Au2AlF5 (Immm)

Au2AlF5 was derived from Ag2AlF5 (Immm) by replacing Ag by Au.

VASP relaxed the cell in PBEsol, with PBE PAW potentials (F, Al, Au), a 520 eV cutoff, Gaussian smearing of 0.1 eV. That geometry also served for r2SCAN (Quantum ESPRESSO) and mTASK (VASP). A copy was also relaxed with the machine-learned potential PET-MAD-S 1.6.

Computing times, on virtual CPUs of a shared AMD EPYC server
Method | k-points | One run
PBEsol (VASP) | 10×10×10 | not given
r2SCAN (Quantum ESPRESSO) | 10×10×10 | 8.7 min on 16 CPUs
mTASK (VASP) | 10×10×10 | not given
PET-MAD-S 1.6 | n/a | under 1 s on 1 CPU
One run is the wall time to compute the 8-atom cell from scratch, at fixed geometry with those k-points, plus any analysis of its bands, orbitals and charges, which differs between methods.

A machine-learned potential finds that this structure, once disturbed, distorts and gains at least 113 meV per atom. mTASK is a more strongly nonlocal form of the meta-GGA TASK, made for the gaps of low-dimensional materials. The density of states is a broadened average over interpolated bands, and can be 20% or more from the value at the Fermi level itself.

The crystal is orthorhombic (Immm). Its primitive cell in POSCAR format:
Au2AlF5
1.0
-3.6687 0 0
0 5.8464 0
1.8344 -2.9232 -4.8874
F Al Au
5 1 2
Direct
0.5 0 0
0.8675 0.0846 0.735
0.1325 0.9154 0.265
0.8675 0.6504 0.735
0.1325 0.3496 0.265
0 0 0
0.6367 0.6367 0.2734
0.3633 0.3633 0.7266

At 0 K, PBEsol finds it unstable against strain.

Property | Method and value
Band gap (eV) | PBEsol gives 0.00, r2SCAN gives 0.00, mTASK gives 0.53
Formation energy (eV/atom) | PBEsol gives −1.830, PET-MAD-S 1.6 gives −2.133
Volume per atom (Å³) | PBEsol gives 13.10, PET-MAD-S 1.6 gives 13.23
Density of states at E_F (states/eV per atom) | PBEsol gives 0.46, r2SCAN gives 0.35

It has no band gap in PBEsol, and the states at the Fermi level are mainly Au d.